Relaxed structures: Sc3InN4

In strained Sc3InN4, one N atom in 16 (site 2 of 3) was replaced by C, O or Si. All runs used one cell of 32 atoms, in which the atoms and the lattice normal to the strained plane relaxed.

Sc3InN4 (P4/mmm), under -2.4% of biaxial strain in the (001) plane, relaxed in PBE (VASP):
{"group": "P4/mmm", "cell": {"a": 4.462, "c": 4.652}, "sites": [["In", "1a", 0, 0, 0], ["N", "1b", 0, 0, 0.5], ["N", "1d", 0.5, 0.5, 0.5], ["N", "2f", 0, 0.5, 0], ["Sc", "1c", 0.5, 0.5, 0], ["Sc", "2e", 0, 0.5, 0.5]]}

Sc3InN4 (P4/mmm), under -2.4% of biaxial strain in the (001) plane, relaxed in TPSS (VASP):
{"group": "P4/mmm", "cell": {"a": 4.462, "c": 4.627}, "sites": [["In", "1a", 0, 0, 0], ["N", "1b", 0, 0, 0.5], ["N", "1d", 0.5, 0.5, 0.5], ["N", "2f", 0, 0.5, 0], ["Sc", "1c", 0.5, 0.5, 0], ["Sc", "2e", 0, 0.5, 0.5]]}

C substituting for N (site 2 of 3) in Sc3InN4 (P4/mmm), under -2.4% of biaxial strain in the (001) plane, 1 in 16, spin-polarized, relaxed in PBE (VASP):
{"group": "Immm", "cell": {"a": 8.924, "b": 8.924, "c": 9.35}, "sites": [["C", "2b", 0, 0.5, 0.5], ["In", "4e", 0.2479, 0.5, 0.5], ["In", "4f", 0.2498, 0.5, 0], ["N", "2a", 0, 0, 0], ["N", "2c", 0, 0, 0.5], ["N", "2d", 0, 0.5, 0], ["N", "8l", 0, 0.2491, 0.2488], ["N", "8m", 0.2489, 0, 0.2515], ["N", "8n", 0.2489, 0.2511, 0], ["Sc", "4g", 0, 0.2503, 0], ["Sc", "4h", 0, 0.2484, 0.5], ["Sc", "4i", 0, 0, 0.2492], ["Sc", "4j", 0, 0.5, 0.2502], ["Sc", "8k", 0.25, 0.25, 0.25]]}

O substituting for N (site 2 of 3) in Sc3InN4 (P4/mmm), under -2.4% of biaxial strain in the (001) plane, 1 in 16, relaxed in PBE (VASP):
{"group": "Immm", "cell": {"a": 8.924, "b": 8.924, "c": 9.29}, "sites": [["In", "4e", 0.2455, 0, 0], ["In", "4f", 0.2497, 0, 0.5], ["N", "2a", 0, 0, 0], ["N", "2c", 0, 0, 0.5], ["N", "2d", 0, 0.5, 0], ["N", "8l", 0, 0.2502, 0.2502], ["N", "8m", 0.2484, 0.5, 0.2513], ["N", "8n", 0.2479, 0.2517, 0.5], ["O", "2b", 0, 0.5, 0.5], ["Sc", "4g", 0, 0.2487, 0], ["Sc", "4h", 0, 0.2454, 0.5], ["Sc", "4i", 0, 0, 0.2489], ["Sc", "4j", 0, 0.5, 0.243], ["Sc", "8k", 0.25, 0.25, 0.25]]}

Si substituting for N (site 2 of 3) in Sc3InN4 (P4/mmm), under -2.4% of biaxial strain in the (001) plane, 1 in 16, spin-polarized, relaxed in PBE (VASP):
32
Lattice="4.4619 4.4619 -5.0837 -4.4619 4.4619 -5.0837 -4.4619 4.4619 5.0837" pbc="T T T"
Sc -2.237 8.922 -7.466
Sc 0.068 6.619 -7.418
N 0.017 6.694 -5.249
N -2.237 8.922 -5.233
Sc -2.237 6.657 -5.067
In -4.468 8.922 -5.034
In -0.006 8.922 -5.034
In -4.368 4.46 -4.664
In -0.106 4.46 -4.664
Sc -2.237 8.922 -2.959
N -2.237 6.64 -2.903
N -4.471 8.922 -2.725
N -0.003 8.922 -2.725
N -4.437 4.46 -2.434
Sc -2.237 4.46 -2.406
N -0.037 4.46 -2.434
Sc -6.699 8.922 -2.357
Sc -0.08 2.157 -2.335
Sc -4.394 6.763 -2.335
Sc -0.08 6.763 -2.335
Si -2.237 8.922 -0.429
N -0.029 2.232 -0.165
N -2.237 4.46 -0.172
N -4.445 6.688 -0.165
N -0.029 6.688 -0.165
N -6.699 8.922 -0.2
Sc -6.699 6.725 0.016
Sc -2.237 2.406 0.311
Sc -2.237 6.513 0.311
N -6.699 6.742 2.181
N -2.237 2.249 2.5
N -2.237 6.671 2.5

Si substituting for N (site 2 of 3) in Sc3InN4 (P4/mmm), under -2.4% of biaxial strain in the (001) plane, 1 in 16, spin-polarized, relaxed in TPSS (VASP):
32
Lattice="4.4619 4.4619 -4.9198 -4.4619 4.4619 -4.9198 -4.4619 4.4619 4.9198" pbc="T T T"
Sc -2.237 8.922 -7.273
Sc 0.05 6.637 -7.242
N 0.005 6.694 -5.022
N -2.237 8.922 -5.046
Sc -2.237 6.673 -4.921
In -4.464 8.922 -4.89
In -0.01 8.922 -4.89
In -4.351 4.46 -4.604
In -0.123 4.46 -4.604
Sc -2.237 8.922 -2.803
N -2.237 6.643 -2.736
N -4.47 8.922 -2.583
N -0.004 8.922 -2.583
N -4.44 4.46 -2.353
Sc -2.237 4.46 -2.366
N -0.034 4.46 -2.353
Sc -0.062 2.175 -2.322
Sc -4.412 6.745 -2.322
Sc -0.062 6.745 -2.322
Sc -6.699 8.922 -2.33
Si -2.237 8.922 -0.315
N -6.699 8.922 -0.151
N -0.017 2.232 -0.102
N -2.237 4.46 -0.114
N -4.457 6.688 -0.102
N -0.017 6.688 -0.102
Sc -6.699 6.709 -0.002
Sc -2.237 2.4 0.224
Sc -2.237 6.519 0.224
N -6.699 6.739 2.184
N -2.237 2.25 2.433
N -2.237 6.67 2.433
